Relaxed structures: Ca2IrO4

In Ca2IrO4, every Ir atom was replaced by Ti, Ru or Rh. Each began in the structure of Ca2IrO4, and the atoms and the lattice relaxed within its symmetry.

Ca2IrO4 (I4/mmm), unstable to distortion according to a learned potential, relaxed in PBEsol (VASP):
{"group": "I4/mmm", "cell": {"a": 3.856, "c": 11.924}, "sites": [["Ca", "4e", 0, 0, 0.3527], ["Ir", "2a", 0, 0, 0], ["O", "4c", 0, 0.5, 0], ["O", "4e", 0, 0, 0.17]]}

Ca2IrO4 (I4/mmm), unstable to distortion according to a learned potential, relaxed in LDA (Quantum ESPRESSO):
{"group": "I4/mmm", "cell": {"a": 3.811, "c": 11.767}, "sites": [["Ca", "4e", 0, 0, 0.353], ["Ir", "2a", 0, 0, 0], ["O", "4c", 0, 0.5, 0], ["O", "4e", 0, 0, 0.1704]]}

Ca2IrO4 (I4/mmm), unstable to distortion according to a learned potential, relaxed in LAK (VASP):
{"group": "I4/mmm", "cell": {"a": 3.9, "c": 12.075}, "sites": [["Ca", "4e", 0, 0, 0.3532], ["Ir", "2a", 0, 0, 0], ["O", "4c", 0, 0.5, 0], ["O", "4e", 0, 0, 0.17]]}

Ca2TiO4 (I4/mmm), unstable to distortion according to a learned potential, relaxed in LDA (Quantum ESPRESSO):
{"group": "I4/mmm", "cell": {"a": 3.77, "c": 11.685}, "sites": [["Ca", "4e", 0, 0, 0.3544], ["O", "4c", 0, 0.5, 0], ["O", "4e", 0, 0, 0.1667], ["Ti", "2a", 0, 0, 0]]}

Ca2RuO4 (I4/mmm), unstable to distortion according to a learned potential, relaxed in r2SCAN (VASP):
{"group": "I4/mmm", "cell": {"a": 3.789, "c": 12.195}, "sites": [["Ca", "4e", 0, 0, 0.3507], ["O", "4c", 0, 0.5, 0], ["O", "4e", 0, 0, 0.1685], ["Ru", "2a", 0, 0, 0]]}

Ca2RuO4 (I4/mmm), unstable to distortion according to a learned potential, relaxed in PBEsol (VASP):
{"group": "I4/mmm", "cell": {"a": 3.772, "c": 12.091}, "sites": [["Ca", "4e", 0, 0, 0.3503], ["O", "4c", 0, 0.5, 0], ["O", "4e", 0, 0, 0.1689], ["Ru", "2a", 0, 0, 0]]}

Ca2RuO4 (I4/mmm), unstable to distortion according to a learned potential, relaxed in LDA (Quantum ESPRESSO):
{"group": "I4/mmm", "cell": {"a": 3.739, "c": 11.914}, "sites": [["Ca", "4e", 0, 0, 0.3508], ["O", "4c", 0, 0.5, 0], ["O", "4e", 0, 0, 0.1695], ["Ru", "2a", 0, 0, 0]]}

Ca2RhO4 (I4/mmm), spin-polarized, unstable to distortion according to a learned potential, relaxed in PBEsol (VASP) (doubtful: two programs disagree under PBEsol):
{"group": "I4/mmm", "cell": {"a": 3.808, "c": 11.916}, "sites": [["Ca", "4e", 0, 0, 0.3529], ["O", "4c", 0, 0.5, 0], ["O", "4e", 0, 0, 0.1687], ["Rh", "2a", 0, 0, 0]]}

Ca2RhO4 (I4/mmm), spin-polarized, unstable to distortion according to a learned potential, relaxed in LDA (Quantum ESPRESSO) (doubtful):
{"group": "I4/mmm", "cell": {"a": 3.774, "c": 11.744}, "sites": [["Ca", "4e", 0, 0, 0.3536], ["O", "4c", 0, 0.5, 0], ["O", "4e", 0, 0, 0.1696], ["Rh", "2a", 0, 0, 0]]}

Ca2RhO4 (I4/mmm), spin-polarized, unstable to distortion according to a learned potential, relaxed in LAK (VASP):
{"group": "I4/mmm", "cell": {"a": 3.856, "c": 12.107}, "sites": [["Ca", "4e", 0, 0, 0.3531], ["O", "4c", 0, 0.5, 0], ["O", "4e", 0, 0, 0.1692], ["Rh", "2a", 0, 0, 0]]}
